Relaxed structures: Rh2AgZn3

In Rh2AgZn3, every Zn atom was replaced by Cu, Ga or In. Each began in the structure of Rh2AgZn3, and the atoms and the lattice relaxed within its symmetry.

Rh2AgZn3 (P4/mmm), relaxed in SOGGA11 (VASP):
{"group": "P4/mmm", "cell": {"a": 3.13, "c": 9.161}, "sites": [["Ag", "1a", 0, 0, 0], ["Rh", "2g", 0, 0, 0.3365], ["Zn", "1d", 0.5, 0.5, 0.5], ["Zn", "2h", 0.5, 0.5, 0.189]]}

Rh2AgZn3 (P4/mmm), relaxed in AM05 (VASP):
{"group": "P4/mmm", "cell": {"a": 3.047, "c": 8.888}, "sites": [["Ag", "1a", 0, 0, 0], ["Rh", "2g", 0, 0, 0.3356], ["Zn", "1d", 0.5, 0.5, 0.5], ["Zn", "2h", 0.5, 0.5, 0.1842]]}

Rh2AgZn3 (P4/mmm), relaxed in MS2 (VASP):
{"group": "P4/mmm", "cell": {"a": 3.047, "c": 8.928}, "sites": [["Ag", "1a", 0, 0, 0], ["Rh", "2g", 0, 0, 0.3354], ["Zn", "1d", 0.5, 0.5, 0.5], ["Zn", "2h", 0.5, 0.5, 0.1833]]}

Rh2AgZn3 (P4/mmm), relaxed in HSE06 (our DFT code):
{"group": "P4/mmm", "cell": {"a": 3.075, "c": 9.034}, "sites": [["Ag", "1a", 0, 0, 0], ["Rh", "2g", 0, 0, 0.3359], ["Zn", "1d", 0.5, 0.5, 0.5], ["Zn", "2h", 0.5, 0.5, 0.1899]]}

Rh2AgZn3 (P4/mmm), relaxed in LDA (SIESTA):
{"group": "P4/mmm", "cell": {"a": 3.012, "c": 8.798}, "sites": [["Ag", "1a", 0, 0, 0], ["Rh", "2g", 0, 0, 0.3351], ["Zn", "1d", 0.5, 0.5, 0.5], ["Zn", "2h", 0.5, 0.5, 0.1829]]}

Rh2AgCu3 (P4/mmm), spin-polarized, relaxed in PBEsol (our DFT code):
{"group": "P4/mmm", "cell": {"a": 2.689, "c": 10.824}, "sites": [["Ag", "1a", 0, 0, 0], ["Cu", "1d", 0.5, 0.5, 0.5], ["Cu", "2h", 0.5, 0.5, 0.1768], ["Rh", "2g", 0, 0, 0.3382]]}

Rh2AgCu3 (P4/mmm), spin-polarized, relaxed in SOGGA11 (VASP):
{"group": "P4/mmm", "cell": {"a": 2.724, "c": 11.39}, "sites": [["Ag", "1a", 0, 0, 0], ["Cu", "1d", 0.5, 0.5, 0.5], ["Cu", "2h", 0.5, 0.5, 0.1786], ["Rh", "2g", 0, 0, 0.3385]]}

Rh2AgCu3 (P4/mmm), spin-polarized, relaxed in AM05 (VASP):
{"group": "P4/mmm", "cell": {"a": 2.68, "c": 10.857}, "sites": [["Ag", "1a", 0, 0, 0], ["Cu", "1d", 0.5, 0.5, 0.5], ["Cu", "2h", 0.5, 0.5, 0.1768], ["Rh", "2g", 0, 0, 0.3382]]}

Rh2AgGa3 (P4/mmm), relaxed in PBEsol (our DFT code):
{"group": "P4/mmm", "cell": {"a": 2.987, "c": 9.712}, "sites": [["Ag", "1a", 0, 0, 0], ["Ga", "1d", 0.5, 0.5, 0.5], ["Ga", "2h", 0.5, 0.5, 0.1887], ["Rh", "2g", 0, 0, 0.3424]]}

Rh2AgGa3 (P4/mmm), relaxed in SOGGA11 (VASP) (doubtful: it relaxed to a cell whose proportions differ from the given one's by over 8%):
{"group": "P4/mmm", "cell": {"a": 2.95, "c": 10.778}, "sites": [["Ag", "1a", 0, 0, 0], ["Ga", "1d", 0.5, 0.5, 0.5], ["Ga", "2h", 0.5, 0.5, 0.2002], ["Rh", "2g", 0, 0, 0.3482]]}

Rh2AgGa3 (P4/mmm), relaxed in AM05 (VASP):
{"group": "P4/mmm", "cell": {"a": 2.987, "c": 9.681}, "sites": [["Ag", "1a", 0, 0, 0], ["Ga", "1d", 0.5, 0.5, 0.5], ["Ga", "2h", 0.5, 0.5, 0.1884], ["Rh", "2g", 0, 0, 0.3424]]}

Rh2AgGa3 (P4/mmm), relaxed in HSE06 (our DFT code) (doubtful: it relaxed to a cell whose proportions differ from the given one's by over 8%):
{"group": "P4/mmm", "cell": {"a": 2.91, "c": 10.532}, "sites": [["Ag", "1a", 0, 0, 0], ["Ga", "1d", 0.5, 0.5, 0.5], ["Ga", "2h", 0.5, 0.5, 0.1977], ["Rh", "2g", 0, 0, 0.3468]]}

Rh2AgIn3 (P4/mmm), relaxed in PBEsol (our DFT code):
{"group": "P4/mmm", "cell": {"a": 3.15, "c": 10.428}, "sites": [["Ag", "1a", 0, 0, 0], ["In", "1d", 0.5, 0.5, 0.5], ["In", "2h", 0.5, 0.5, 0.1849], ["Rh", "2g", 0, 0, 0.3412]]}

Rh2AgIn3 (P4/mmm), relaxed in SOGGA11 (VASP):
{"group": "P4/mmm", "cell": {"a": 3.2, "c": 10.937}, "sites": [["Ag", "1a", 0, 0, 0], ["In", "1d", 0.5, 0.5, 0.5], ["In", "2h", 0.5, 0.5, 0.1906], ["Rh", "2g", 0, 0, 0.3434]]}

Rh2AgIn3 (P4/mmm), relaxed in AM05 (VASP):
{"group": "P4/mmm", "cell": {"a": 3.155, "c": 10.37}, "sites": [["Ag", "1a", 0, 0, 0], ["In", "1d", 0.5, 0.5, 0.5], ["In", "2h", 0.5, 0.5, 0.1848], ["Rh", "2g", 0, 0, 0.3412]]}

Rh2AgIn3 (P4/mmm), relaxed in MS2 (VASP):
{"group": "P4/mmm", "cell": {"a": 3.13, "c": 10.606}, "sites": [["Ag", "1a", 0, 0, 0], ["In", "1d", 0.5, 0.5, 0.5], ["In", "2h", 0.5, 0.5, 0.1849], ["Rh", "2g", 0, 0, 0.341]]}

Rh2AgIn3 (P4/mmm), relaxed in HSE06 (our DFT code):
{"group": "P4/mmm", "cell": {"a": 3.148, "c": 10.66}, "sites": [["Ag", "1a", 0, 0, 0], ["In", "1d", 0.5, 0.5, 0.5], ["In", "2h", 0.5, 0.5, 0.1898], ["Rh", "2g", 0, 0, 0.3428]]}

Rh2AgIn3 (P4/mmm), relaxed in LDA (SIESTA):
{"group": "P4/mmm", "cell": {"a": 3.146, "c": 10.281}, "sites": [["Ag", "1a", 0, 0, 0], ["In", "1d", 0.5, 0.5, 0.5], ["In", "2h", 0.5, 0.5, 0.1834], ["Rh", "2g", 0, 0, 0.3402]]}

Rh2AgCu3 (P4/mmm), held on the lattice of Rh2AgZn3, spin-polarized, relaxed in r2SCAN (our DFT code):
{"group": "P4/mmm", "cell": {"a": 3.063, "c": 8.949}, "sites": [["Ag", "1a", 0, 0, 0], ["Cu", "1d", 0.5, 0.5, 0.5], ["Cu", "2h", 0.5, 0.5, 0.1862], ["Rh", "2g", 0, 0, 0.3425]]}

Rh2AgCu3 (P4/mmm), held on the lattice of Rh2AgZn3, spin-polarized, relaxed in PBEsol (our DFT code):
{"group": "P4/mmm", "cell": {"a": 3.048, "c": 8.886}, "sites": [["Ag", "1a", 0, 0, 0], ["Cu", "1d", 0.5, 0.5, 0.5], ["Cu", "2h", 0.5, 0.5, 0.1839], ["Rh", "2g", 0, 0, 0.3414]]}

Rh2AgCu3 (P4/mmm), held on the lattice of Rh2AgZn3, spin-polarized, relaxed in SOGGA11 (VASP):
{"group": "P4/mmm", "cell": {"a": 3.13, "c": 9.163}, "sites": [["Ag", "1a", 0, 0, 0], ["Cu", "1d", 0.5, 0.5, 0.5], ["Cu", "2h", 0.5, 0.5, 0.1896], ["Rh", "2g", 0, 0, 0.344]]}

Rh2AgCu3 (P4/mmm), held on the lattice of Rh2AgZn3, spin-polarized, relaxed in AM05 (VASP):
{"group": "P4/mmm", "cell": {"a": 3.047, "c": 8.889}, "sites": [["Ag", "1a", 0, 0, 0], ["Cu", "1d", 0.5, 0.5, 0.5], ["Cu", "2h", 0.5, 0.5, 0.1843], ["Rh", "2g", 0, 0, 0.3417]]}

Rh2AgCu3 (P4/mmm), held on the lattice of Rh2AgZn3, spin-polarized, relaxed in HSE06 (our DFT code):
{"group": "P4/mmm", "cell": {"a": 3.076, "c": 9.03}, "sites": [["Ag", "1a", 0, 0, 0], ["Cu", "1d", 0.5, 0.5, 0.5], ["Cu", "2h", 0.5, 0.5, 0.1855], ["Rh", "2g", 0, 0, 0.341]]}
